Computed properties of TiPtSSe3 (Pm)

The starting structure is that of PtSe2 (P-3m1), with 1/2 of the Pt replaced by Ti and 1/4 of the Se replaced by S in one ordered arrangement.

We optimised the atoms and lattice with plane-wave r2SCAN+D3(BJ) in our DFT code, keeping the symmetry. For comparison we relaxed it with the hybrid HSE06+D3(BJ) (VASP) and rVV10 (our DFT code).

Computing times, on virtual CPUs of a shared AMD EPYC server
Method | k-points | One run
r2SCAN+D3(BJ) (our DFT code) | 6×10×6 | 2.2 min on 1 CPU
r2SCAN+D3(BJ) (VASP) | 6×10×6 | not given
rVV10 (our DFT code) | 6×10×6 | 97 s on 1 CPU
r2SCAN+rVV10 (VASP) | 6×10×6 | not given
HSE06+D3(BJ) (VASP) | 3×4×3 | not given
PBEsol+DMFT (w2dynamics) | 10×6×6 | not given
One run is the wall time to compute the 6-atom cell from scratch, at fixed geometry with those k-points, plus any analysis of its bands, orbitals and charges, which differs between methods. Semilocal runs correct the energies, forces and stresses of HSE06+D3(BJ) (VASP) for a coarse k-mesh, and a single run's time leaves them out. DMFT's k-points and times are for primitive cells, which can have fewer atoms, and one run covers its bands and all the iterations of its loop.

Spin-orbit coupling is left out of the properties listed below, though the crystal holds Pt. The formation energy's elemental references include the S8 molecule. HSE06+D3(BJ) (VASP): In tests on layered crystals, this functional made a layer's own lattice about 1% too small, and put the layers about 3% too close. The HSE06+D3(BJ) k-mesh is coarse, which can put its gap about 0.05 eV off. The density of states is a broadened average over interpolated bands, and can be 20% or more from the value at the Fermi level itself.

The crystal is monoclinic (Pm). Its primitive cell in POSCAR format:
TiPtSSe3
1.0
0 0.0419 5.8853
3.5827 0 0
0 5.9555 0.0025
S Ti Se Pt
1 1 3 1
Direct
0.2553 0 0.3366
0.9986 0 0.0489
0.2369 0.5 0.8292
0.7824 0 0.6577
0.7186 0.5 0.1536
0.0082 0.5 0.474

Band gap (eV): r2SCAN+D3(BJ) gives 0.24, HSE06+D3(BJ) gives 0.24, rVV10 gives 0.00
Formation energy (eV/atom): r2SCAN+D3(BJ) gives −0.876, HSE06+D3(BJ) gives −0.877, rVV10 gives −0.739
Volume per atom (Å³): r2SCAN+D3(BJ) gives 20.93, HSE06+D3(BJ) gives 19.39, rVV10 gives 21.61
Bulk modulus (GPa): rVV10 gives 43
Density of states at E_F (states/eV per atom): rVV10 gives 0.10
Shear modulus (GPa): rVV10 gives 23

BEEF-vdW in the program VASP disagrees on the bulk modulus, giving 21 GPa. r2SCAN+D3(BJ)-ATM in our DFT code has no result, as its electronic state failed the program's own checks. The tight-binding model GFN1-xTB has no result, as it relaxes the parent to another structure. Dynamical mean-field theory (PBEsol+DMFT in w2dynamics; U = 3.7 eV and J = 0.57 eV on Ti d; a static U of 3 eV on S p and 3 eV on Se p) describes the paramagnet at 600 K. Such results depend on U and J, and a gap is typically 0.6 eV off. The paramagnet is an insulator, whose states are 12% Ti d just below the gap and 51% just above. It has a gap of about 0.4 eV and no large unscreened d moment.

At 0 K, r2SCAN+D3(BJ) finds no imaginary vibration at the zone centre.